Relaxed structures from a DFT study of interstitial H in Pb2ZrTiO6 (R3m)

They can include metastable forms and reference structures, such as a clean host or a free molecule. Learned potentials proposed many of the starting structures, and made any amorphous part.

A periodic cell (HO36Pb12Ti6Zr6, charge -1), relaxed in HSE06:
61
Lattice="5.7339 -6.621 -4.7477 -2.867 8.2762 -4.7477 5.7339 6.621 4.7477" pbc="T T T"
O 3.133 0.016 -7.599
O 4.167 2.517 -7.625
H 1.09 3.928 -6.935
Ti 2.881 1.639 -6.261
O 5.809 -1.635 -5.33
O 4.338 0.864 -5.314
O 2.887 3.279 -5.315
O 1.395 5.791 -5.312
O 4.336 5.814 -5.284
O 7.17 5.894 -5.2
Pb 0.058 3.375 -4.804
Pb 5.676 3.261 -4.711
Zr 5.682 -0.041 -3.878
Zr 8.599 4.892 -3.861
Zr 2.89 5.002 -3.862
O 7.213 8.588 -3.009
O 4.238 -0.96 -2.864
O 7.276 -0.803 -2.876
O 5.778 1.73 -2.88
O 1.393 4.117 -2.882
O 4.393 4.082 -2.851
O 2.929 6.746 -2.859
O 4.276 9.108 -2.869
O 1.552 -0.639 -2.84
O 7.108 4.088 -2.83
O 1.543 9.081 -2.846
Pb -0.138 6.482 -2.483
Pb 5.709 6.735 -2.47
Pb 5.729 -3.312 -2.44
Pb 8.397 1.533 -2.409
Pb 2.717 1.646 -2.436
Ti 2.863 -1.615 -1.502
Ti -0.019 3.287 -1.48
Ti 2.823 8.254 -1.463
Ti 8.636 -1.662 -1.449
Ti 5.71 3.321 -1.446
O 8.561 0.021 -0.574
O 7.156 2.439 -0.585
O 1.488 2.549 -0.571
O 4.33 7.484 -0.569
O 7.205 7.452 -0.575
O 2.91 9.944 -0.564
O 4.326 12.42 -0.575
O 2.866 0.006 -0.546
O 4.349 2.477 -0.52
O 5.807 4.916 -0.457
O 1.499 7.484 -0.504
O 10.118 2.521 -0.431
Pb 8.408 4.992 -0.069
Pb 2.855 14.752 -0.061
Pb 5.817 0.09 0.011
Pb 2.802 4.934 0.019
Zr 2.873 1.654 0.909
Zr 5.679 6.669 0.897
Zr 8.72 1.715 0.979
O 8.183 3.595 1.723
O 2.899 3.435 1.893
O 4.235 5.786 1.935
O 5.793 8.417 1.925
O 4.446 10.75 1.916
Pb 5.839 3.244 2.273

A periodic cell (HO36Pb12Ti6Zr6, net moment 1 μB), relaxed in HSE06:
61
Lattice="5.7339 -6.621 -4.7477 -2.867 8.2762 -4.7477 5.7339 6.621 4.7477" pbc="T T T"
O 4.15 2.603 -7.666
H 4.277 -1.795 -6.78
Ti 2.926 1.621 -6.294
O 5.611 -1.712 -5.304
O 2.684 3.405 -5.263
O 4.274 5.792 -5.305
O 7.116 5.845 -5.344
O 4.311 0.886 -5.241
O 1.345 5.836 -5.242
Pb 0.27 3.353 -4.87
Pb 5.75 3.16 -4.773
Zr 8.473 5.017 -4.004
Zr 5.723 -0.072 -3.932
Zr 2.924 4.952 -3.858
O 7.168 -0.933 -2.853
O 5.693 1.706 -2.889
O 6.983 4.133 -2.881
O 1.276 4.17 -2.854
O 2.782 6.732 -2.875
O 8.529 6.686 -2.916
O 4.153 9.107 -2.871
O 4.109 -0.792 -2.834
O 4.291 3.982 -2.812
O 1.413 8.991 -2.781
O 7.118 8.981 -2.811
Pb 3.154 1.66 -2.5
Pb 0.319 6.755 -2.543
Pb 5.888 -3.392 -2.433
Pb 8.66 1.658 -2.414
Pb 5.894 6.744 -2.423
Ti 8.574 -1.638 -1.524
Ti 0.121 3.252 -1.472
Ti 5.776 3.366 -1.489
Ti 2.923 8.33 -1.485
Ti 2.891 -1.631 -1.434
O 8.444 -0.002 -0.554
O 4.342 2.388 -0.569
O 7.163 2.52 -0.567
O 4.256 7.437 -0.569
O 4.259 12.376 -0.58
O 2.749 -0.029 -0.494
O 10.083 2.376 -0.534
O 1.453 2.517 -0.546
O 5.64 4.904 -0.481
O 1.452 7.389 -0.549
O 7.074 7.395 -0.502
O 2.79 9.882 -0.49
Pb 5.864 0.01 -0.061
Pb 0.117 0.047 -0.026
Pb 2.929 5.053 -0.031
Pb 8.504 5.048 0.088
Zr 2.941 1.698 0.877
Zr 8.643 1.682 0.853
Zr 5.709 6.709 0.892
O 2.842 3.444 1.867
O 8.53 3.413 1.887
O 7.107 5.676 1.915
O 4.11 5.856 1.885
O 5.648 8.448 1.888
O 4.207 10.773 2.026
Pb 5.922 3.429 2.222

A periodic cell (HO36Pb12Ti6Zr6, charge +1), relaxed in DD-RSH-CAM:
61
Lattice="5.7339 -6.621 -4.7477 -2.867 8.2762 -4.7477 5.7339 6.621 4.7477" pbc="T T T"
O 4.156 2.503 -7.604
H 4.315 -1.769 -6.818
Ti 2.91 1.627 -6.248
O 5.661 -1.707 -5.325
O 4.228 0.874 -5.268
O 2.747 3.307 -5.31
O 1.34 5.772 -5.273
O 4.256 5.787 -5.325
O 7.103 5.849 -5.316
Pb 0.221 3.368 -4.831
Pb 5.763 3.205 -4.731
Zr 8.466 5.052 -3.973
Zr 5.728 -0.074 -3.923
Zr 2.917 4.949 -3.855
O 7.182 -0.927 -2.878
O 5.655 1.698 -2.898
O 1.309 4.106 -2.871
O 7.012 4.102 -2.89
O 2.778 6.698 -2.877
O 8.524 6.725 -2.858
O 4.169 9.068 -2.87
O 4.134 -0.835 -2.844
O 4.323 4.008 -2.84
O 1.444 8.994 -2.809
O 7.151 9.006 -2.846
Pb 3.141 1.642 -2.454
Pb 0.356 6.772 -2.537
Pb 5.878 -3.341 -2.427
Pb 8.634 1.683 -2.382
Pb 5.824 6.758 -2.408
Ti 8.574 -1.637 -1.512
Ti 0.111 3.242 -1.459
Ti 5.756 3.373 -1.481
Ti 2.916 8.358 -1.468
Ti 2.891 -1.633 -1.439
O 8.459 -0.006 -0.577
O 4.312 2.444 -0.551
O 10.054 2.404 -0.554
O 7.137 2.509 -0.576
O 1.434 7.436 -0.555
O 4.271 7.457 -0.576
O 7.125 7.46 -0.553
O 4.244 12.421 -0.578
O 2.805 -0.032 -0.506
O 1.411 2.475 -0.508
O 5.69 4.945 -0.531
O 2.828 9.919 -0.509
Pb 5.853 0.023 -0.031
Pb 0.083 0.073 0.004
Pb 2.914 5.029 -0.001
Pb 8.509 5.004 0.091
Zr 2.924 1.69 0.895
Zr 8.634 1.673 0.862
Zr 5.703 6.707 0.899
O 2.809 3.423 1.883
O 8.495 3.406 1.881
O 7.137 5.703 1.883
O 4.145 5.809 1.875
O 5.649 8.439 1.884
O 4.24 10.794 1.994
Pb 5.916 3.455 2.256

A periodic cell (HO36Pb12Ti6Zr6, net moment 1 μB), relaxed in DD-RSH-CAM:
61
Lattice="5.7339 -6.621 -4.7477 -2.867 8.2762 -4.7477 5.7339 6.621 4.7477" pbc="T T T"
O 4.212 2.481 -7.639
H 0.942 3.863 -6.647
Ti 2.886 1.669 -6.238
O 5.783 -1.644 -5.333
O 4.326 0.844 -5.333
O 2.92 3.291 -5.328
O 1.421 5.84 -5.296
O 4.313 5.799 -5.332
O 7.151 5.843 -5.261
Pb 5.721 3.306 -4.707
Pb -2.773 8.226 -4.747
Pb 2.936 8.297 -4.726
Zr 5.661 -0.022 -3.875
Zr 8.594 4.938 -3.869
Zr 2.885 4.984 -3.859
O 4.198 -0.899 -2.864
O 7.219 -0.856 -2.895
O 5.805 1.736 -2.886
O 1.396 4.091 -2.893
O 4.402 4.076 -2.87
O 7.117 4.073 -2.868
O 2.932 6.73 -2.867
O 8.753 6.688 -2.879
O 7.242 8.869 -2.945
O 1.549 9.061 -2.851
O 4.258 9.084 -2.901
Pb 8.349 1.593 -2.45
Pb 5.932 -3.261 -2.407
Pb 2.724 1.679 -2.406
Pb -0.111 6.509 -2.443
Pb 5.735 6.75 -2.398
Ti 8.673 -1.65 -1.478
Ti 2.914 -1.627 -1.478
Ti -0.037 3.285 -1.469
Ti 5.691 3.339 -1.47
Ti 2.832 8.253 -1.478
O 2.838 0.009 -0.562
O 8.547 0.008 -0.589
O 1.45 2.519 -0.576
O 7.158 2.475 -0.59
O 4.342 7.478 -0.584
O 7.209 7.456 -0.579
O 2.922 9.936 -0.576
O 4.325 12.427 -0.584
O 4.326 2.497 -0.547
O 10.088 2.511 -0.505
O 5.78 4.945 -0.531
O 1.507 7.466 -0.52
Pb 2.77 4.956 0.008
Pb 8.459 5.005 -0.01
Pb 5.714 9.925 0.053
Zr 2.917 1.648 0.901
Zr 8.655 1.668 0.857
Zr 5.672 6.623 0.903
O 8.409 3.476 1.794
O 2.801 3.415 1.879
O 4.188 5.751 1.898
O 7.237 5.836 1.869
O 5.784 8.383 1.904
O 4.432 10.763 1.897
Pb 5.923 3.253 2.332

A periodic cell (HO36Pb12Ti6Zr6, charge -1), relaxed in DD-RSH-CAM:
61
Lattice="5.7339 -6.621 -4.7477 -2.867 8.2762 -4.7477 5.7339 6.621 4.7477" pbc="T T T"
O 4.137 2.834 -7.157
Ti 2.931 1.753 -6.205
O 5.653 -1.689 -5.294
O 4.275 5.724 -5.33
O 7.068 5.775 -5.291
O 4.152 0.823 -5.225
O 1.32 5.823 -5.239
O 2.59 3.265 -5.105
Pb 3.076 -1.638 -4.862
Pb 5.91 3.401 -4.88
Pb 0.21 3.293 -4.817
Zr 5.826 0.006 -3.905
Zr 2.932 4.978 -3.889
Zr 8.648 4.986 -3.876
H -0.986 8.038 -3.934
O 4.218 -0.975 -2.98
O 4.343 4.087 -2.859
O 7.063 4.078 -2.869
O 8.506 6.754 -2.855
O 1.434 9.014 -2.917
O 4.162 9.075 -2.856
O 7.203 -0.898 -2.829
O 5.584 1.697 -2.809
O 1.27 4.147 -2.807
O 2.74 6.719 -2.845
O 7.178 9.049 -2.83
Pb 6.034 -3.282 -2.552
Pb 3.162 1.687 -2.549
Pb 8.802 1.774 -2.468
Pb 0.252 6.588 -2.519
Pb 5.935 6.707 -2.424
Ti 2.992 -1.622 -1.576
Ti 8.627 -1.605 -1.515
Ti 0.053 3.315 -1.508
Ti 5.769 3.342 -1.502
Ti 2.923 8.288 -1.497
O 3.188 0.093 -0.843
O 8.55 -0.035 -0.556
O 9.932 2.534 -0.568
O 5.665 4.972 -0.556
O 1.364 7.52 -0.567
O 7.043 7.486 -0.556
O 2.775 9.952 -0.575
O 4.233 12.525 -0.56
O 1.282 2.423 -0.484
O 7.053 2.472 -0.541
O 4.225 2.59 -0.55
O 4.207 7.482 -0.542
Pb 5.736 0.08 -0.048
Pb 3.069 4.816 -0.03
Zr 2.802 1.527 0.833
Zr 8.633 1.66 0.868
Zr 5.783 6.627 0.886
O 2.75 3.387 1.809
O 8.474 3.388 1.9
O 4.197 5.707 1.886
O 7.204 5.759 1.912
O 5.601 8.38 1.902
O 4.279 10.693 1.933
Pb 5.963 3.36 2.3
Pb 5.818 6.474 4.641

A periodic cell (HO36Pb12Ti6Zr6, charge -1), relaxed in DD-RSH-CAM:
61
Lattice="5.7339 -6.621 -4.7477 -2.867 8.2762 -4.7477 5.7339 6.621 4.7477" pbc="T T T"
O 3.112 0.006 -7.609
O 4.185 2.49 -7.628
H 1.087 3.931 -6.927
Ti 2.884 1.639 -6.264
O 5.798 -1.637 -5.336
O 4.327 0.853 -5.324
O 2.889 3.28 -5.335
O 1.403 5.798 -5.328
O 4.341 5.81 -5.284
O 7.172 5.883 -5.219
Pb 0.07 3.378 -4.772
Pb 5.682 3.258 -4.691
Zr 5.674 -0.044 -3.876
Zr 8.598 4.884 -3.859
Zr 2.896 5.009 -3.851
O 7.235 8.607 -3.016
O 4.225 -0.944 -2.868
O 7.27 -0.8 -2.881
O 1.534 -0.652 -2.852
O 5.776 1.728 -2.889
O 1.396 4.119 -2.894
O 4.394 4.08 -2.861
O 2.932 6.751 -2.866
O 1.555 9.083 -2.86
O 4.288 9.106 -2.878
O 7.105 4.075 -2.85
Pb -0.151 6.484 -2.458
Pb 5.728 -3.313 -2.41
Pb 8.386 1.527 -2.373
Pb 2.713 1.644 -2.405
Pb 5.728 6.757 -2.448
Ti 8.637 -1.67 -1.451
Ti 2.867 -1.611 -1.506
Ti -0.025 3.283 -1.476
Ti 2.82 8.25 -1.465
Ti 5.704 3.326 -1.448
O 2.87 0.008 -0.561
O 8.574 0.008 -0.579
O 1.48 2.545 -0.575
O 7.147 2.454 -0.589
O 4.331 7.484 -0.579
O 7.203 7.457 -0.583
O 2.911 9.941 -0.576
O 4.331 12.422 -0.584
O 4.34 2.488 -0.529
O 5.802 4.924 -0.476
O 1.5 7.485 -0.514
O 10.114 2.521 -0.436
Pb 5.824 0.094 0.033
Pb 2.8 4.936 0.047
Pb 8.396 5.002 -0.049
Pb 2.865 14.744 -0.041
Zr 2.873 1.651 0.914
Zr 5.668 6.671 0.903
Zr 8.727 1.718 0.983
O 8.202 3.6 1.718
O 2.89 3.43 1.887
O 4.223 5.783 1.916
O 5.79 8.412 1.925
O 4.446 10.753 1.914
Pb 5.863 3.25 2.292

A periodic cell (HO36Pb12Ti6Zr6, net moment 1 μB), relaxed in DD-RSH-CAM:
61
Lattice="5.7339 -6.621 -4.7477 -2.867 8.2762 -4.7477 5.7339 6.621 4.7477" pbc="T T T"
O 4.185 2.562 -7.67
Pb 3.032 4.878 -7.152
H 4.252 -1.765 -6.824
Ti 2.924 1.614 -6.284
O 5.674 -1.714 -5.308
O 2.708 3.426 -5.266
O 4.248 5.828 -5.309
O 7.095 5.833 -5.336
O 4.311 0.847 -5.236
O 1.317 5.819 -5.239
Pb 0.298 3.355 -4.847
Pb 5.743 3.142 -4.747
Zr 8.453 5.009 -4.01
Zr 5.713 -0.085 -3.926
Zr 2.924 4.957 -3.845
O 7.208 -0.907 -2.872
O 5.667 1.694 -2.892
O 1.297 4.13 -2.851
O 7 4.082 -2.889
O 2.768 6.727 -2.867
O 8.505 6.671 -2.922
O 4.176 9.059 -2.87
O 4.121 -0.837 -2.833
O 4.319 4.001 -2.833
O 1.441 8.993 -2.823
O 7.147 9.006 -2.831
Pb 3.158 1.656 -2.472
Pb 0.331 6.78 -2.523
Pb 8.644 1.669 -2.385
Pb 5.885 6.757 -2.398
Ti 8.572 -1.634 -1.52
Ti 0.109 3.25 -1.462
Ti 5.77 3.372 -1.488
Ti 2.922 8.335 -1.48
Ti 2.887 -1.632 -1.435
O 8.474 0.006 -0.573
O 4.32 2.426 -0.579
O 7.146 2.505 -0.573
O 1.431 7.432 -0.557
O 4.235 7.432 -0.559
O 4.231 12.418 -0.592
O 2.78 -0.022 -0.527
O 10.054 2.406 -0.54
O 1.429 2.494 -0.542
O 5.677 4.914 -0.519
O 7.033 7.428 -0.506
O 2.814 9.902 -0.529
Pb 0.127 0.036 -0.001
Pb 5.864 0.009 -0.028
Pb 2.908 5.049 0.005
Pb 8.505 5.038 0.099
Zr 2.937 1.702 0.871
Zr 8.637 1.678 0.858
Zr 5.695 6.72 0.9
O 2.808 3.434 1.878
O 8.5 3.406 1.885
O 7.122 5.686 1.881
O 4.134 5.802 1.887
O 5.64 8.442 1.9
O 4.229 10.792 2.002
Pb 5.926 3.462 2.237
